Relaxed structures: Al4TeSeS2

The amount of Zn in Al4TeSeS2 was varied, by putting it in place of one Al atom (site 4 of 4) in cells of 32 and 8 atoms. In each cell the atoms and the lattice relaxed.

Zn substituting for Al (site 4 of 4) in Al4TeSeS2 (P3m1), 25% Zn, relaxed in PBE+D3(BJ) (GPAW):
8
Lattice="1.8901 -3.2737 0 -3.7801 0 0 0 0 -15.5389" pbc="T T T"
S 0 0 -13.678
Zn 0 -2.182 -13.033
Al 0 -2.182 -10.52
Se 0 0 -9.378
S 0 -2.182 -6.245
Al 0 0 -5.285
Al 0 0 -2.729
Te 0 -2.182 -1.287
